Relaxed structures: Cd7HgS7Se

One point defect at a time was put into Cd7HgS7Se: Se-on-S antisite (site 3 of 7); Cd vacancy (site 7 of 7). The perfect cell has 48 atoms. Its lattice was held, and the atoms relaxed.

A neutral Se-on-S antisite (site 3 of 7) in Cd7HgS7Se (R3m), 48-atom cell, relaxed in r2SCAN:
48
Lattice="0 -7.2431 0 -6.2727 -3.6216 0 0 2.4144 -27.339" pbc="T T T"
S -4.187 -4.825 -24.834
S 0 -4.834 -24.834
S -2.086 -1.204 -24.834
Cd -2.098 -6.031 -24.013
Cd -4.175 -2.41 -24.013
Cd 0 -2.422 -24.013
S -2.103 -6.028 -21.47
S -4.17 -2.407 -21.47
S 0 -2.427 -21.47
Cd 0 0.001 -20.696
Cd -4.182 -7.242 -20.624
Cd -2.091 -3.621 -20.624
S -4.182 -7.243 -18.075
S -2.091 -3.621 -18.075
Se 0 0 -18.059
Cd -4.116 -4.866 -17.192
Cd 0 -4.752 -17.192
Cd -2.157 -1.245 -17.192
Se -4.179 -4.831 -14.547
Se 0 -4.826 -14.547
Se -2.094 -1.209 -14.547
Hg -2.094 -6.035 -13.487
Hg -4.179 -2.413 -13.487
Hg 0 -2.418 -13.487
S -2.089 -6.037 -10.942
S -4.184 -2.416 -10.942
S 0 -2.413 -10.942
Cd -4.182 -7.244 -10.135
Cd -2.091 -3.622 -10.135
Cd 0 -0.001 -10.13
S -4.182 -7.244 -7.588
S -2.091 -3.622 -7.588
S 0 -0.001 -7.584
Cd -4.181 -4.83 -6.765
Cd 0 -4.829 -6.765
Cd -2.092 -1.208 -6.765
S -4.181 -4.829 -4.222
S 0 -4.829 -4.222
S -2.092 -1.207 -4.222
Cd -2.091 -6.036 -3.401
Cd -4.182 -2.415 -3.401
Cd 0 -2.414 -3.404
S -2.091 -6.036 -0.857
S -4.182 -2.414 -0.857
S 0 -2.414 -0.861
Cd -4.183 -7.242 -0.038
Cd -2.09 -3.621 -0.038
Cd 0 -0.001 -0.038

A neutral Se-on-S antisite (site 3 of 7) in Cd7HgS7Se (R3m), 48-atom cell, relaxed in PBEsol:
48
Lattice="0 -7.1791 0 -6.2173 -3.5895 0 0 2.393 -27.0882" pbc="T T T"
S -4.15 -4.782 -24.606
S 0 -4.791 -24.606
S -2.067 -1.193 -24.606
Cd -2.079 -5.978 -23.794
Cd -4.138 -2.388 -23.794
Cd 0 -2.4 -23.794
S -2.084 -5.975 -21.274
S -4.133 -2.385 -21.274
S 0 -2.405 -21.274
Cd 0 0.001 -20.508
Cd -4.145 -7.178 -20.438
Cd -2.072 -3.589 -20.438
S -4.145 -7.178 -17.913
S -2.072 -3.589 -17.913
Se 0 0.001 -17.893
Cd -4.077 -4.824 -17.036
Cd 0 -4.707 -17.036
Cd -2.14 -1.235 -17.036
Se -4.144 -4.787 -14.415
Se 0 -4.785 -14.415
Se -2.074 -1.198 -14.415
Hg -2.077 -5.981 -13.361
Hg -4.14 -2.391 -13.361
Hg 0 -2.399 -13.361
S -2.071 -5.984 -10.842
S -4.147 -2.395 -10.842
S 0 -2.392 -10.842
Cd -4.145 -7.18 -10.039
Cd -2.072 -3.59 -10.039
Cd 0 -0.001 -10.034
S -4.145 -7.18 -7.516
S -2.072 -3.59 -7.516
S 0 -0.001 -7.512
Cd -4.144 -4.787 -6.702
Cd 0 -4.786 -6.702
Cd -2.073 -1.198 -6.702
S -4.144 -4.786 -4.182
S 0 -4.787 -4.182
S -2.073 -1.197 -4.182
Cd -2.072 -5.983 -3.369
Cd -4.145 -2.394 -3.369
Cd 0 -2.393 -3.372
S 0 -2.393 -0.852
S -2.072 -5.983 -0.849
S -4.145 -2.393 -0.849
Cd -4.146 -7.178 -0.038
Cd -2.071 -3.589 -0.038
Cd 0 -0.001 -0.038

A neutral Cd vacancy (site 7 of 7) in Cd7HgS7Se (R3m), 48-atom cell, spin-polarized, relaxed in r2SCAN:
47
Lattice="0 -7.2431 0 -6.2727 -3.6216 0 0 2.4144 -27.339" pbc="T T T"
S -6.268 -8.449 -24.858
S -4.182 -4.834 -24.858
S -2.095 -1.206 -24.858
Cd -2.089 -6.036 -24.055
Cd -4.182 -2.417 -24.055
Cd -0.002 -2.414 -24.055
S -2.089 -6.036 -21.474
S -4.182 -2.417 -21.474
S -0.001 -2.414 -21.474
Cd -4.182 -7.244 -20.666
Cd -2.091 -3.622 -20.66
Cd 0 -0.001 -20.66
S -4.182 -7.243 -18.088
S -2.091 -3.622 -18.084
S 0 0 -18.084
Cd -6.272 -8.45 -17.267
Cd -4.182 -4.829 -17.268
Cd -2.092 -1.207 -17.267
Se -6.271 -8.451 -14.584
Se -4.182 -4.826 -14.585
Se -2.093 -1.208 -14.584
Hg -2.091 -6.035 -13.473
Hg -4.182 -2.414 -13.465
Hg 0 -2.414 -13.473
S -2.091 -6.035 -10.954
S 0 -2.413 -10.954
S -4.182 -2.414 -10.947
Cd -4.182 -7.24 -10.068
Cd -2.089 -3.622 -10.068
Cd -0.002 0 -10.068
S -4.182 -7.236 -7.553
S -2.085 -3.624 -7.553
S -0.006 -0.003 -7.553
Cd -6.26 -8.457 -6.638
Cd -4.182 -4.814 -6.638
Cd -2.104 -1.214 -6.638
S -6.252 -8.462 -4.141
S -4.182 -4.804 -4.141
S -2.111 -1.219 -4.141
Cd -2.091 -6.036 -3.417
Cd 0 -2.414 -3.417
S -4.182 -2.415 -0.943
S -2.091 -6.036 -0.844
S 0 -2.415 -0.844
Cd -4.182 -7.288 -0.113
Cd -6.234 -3.6 -0.113
Cd -2.13 -3.6 -0.113

A neutral Cd vacancy (site 7 of 7) in Cd7HgS7Se (R3m), 48-atom cell, spin-polarized, relaxed in PBEsol:
47
Lattice="0 -7.1791 0 -6.2173 -3.5895 0 0 2.393 -27.0882" pbc="T T T"
S -6.214 -8.374 -24.647
S -4.145 -4.79 -24.647
S -2.076 -1.195 -24.647
Cd -2.072 -5.983 -23.852
Cd -4.145 -2.395 -23.851
Cd -0.001 -2.393 -23.852
S -2.071 -5.982 -21.29
S -4.145 -2.394 -21.289
S -0.001 -2.393 -21.29
Cd -4.145 -7.179 -20.484
Cd -2.072 -3.59 -20.48
Cd 0 0 -20.48
S -4.145 -7.179 -17.925
S -2.072 -3.59 -17.923
S 0 0 -17.923
Cd -6.216 -8.375 -17.11
Cd -4.145 -4.786 -17.11
Cd -2.073 -1.196 -17.11
Se -6.216 -8.376 -14.447
Se -4.145 -4.784 -14.447
Se -2.074 -1.197 -14.447
Hg -2.072 -5.982 -13.338
Hg -4.145 -2.393 -13.331
Hg 0 -2.393 -13.338
S -2.072 -5.982 -10.84
S -4.145 -2.393 -10.835
S 0 -2.393 -10.84
Cd -4.145 -7.177 -9.955
Cd -2.071 -3.59 -9.955
Cd -0.002 -0.001 -9.955
S -4.145 -7.176 -7.462
S -2.07 -3.59 -7.462
S -0.002 -0.001 -7.462
Cd -6.213 -8.378 -6.546
Cd -4.145 -4.78 -6.546
Cd -2.077 -1.199 -6.546
S -6.165 -8.405 -4.075
S -4.145 -4.727 -4.075
S -2.125 -1.226 -4.075
Cd -2.072 -5.982 -3.403
Cd 0 -2.393 -3.403
S -4.145 -2.394 -1.021
S -2.072 -5.983 -0.841
S 0 -2.394 -0.841
Cd -4.145 -7.255 -0.135
Cd -6.152 -3.552 -0.135
Cd -2.138 -3.552 -0.135
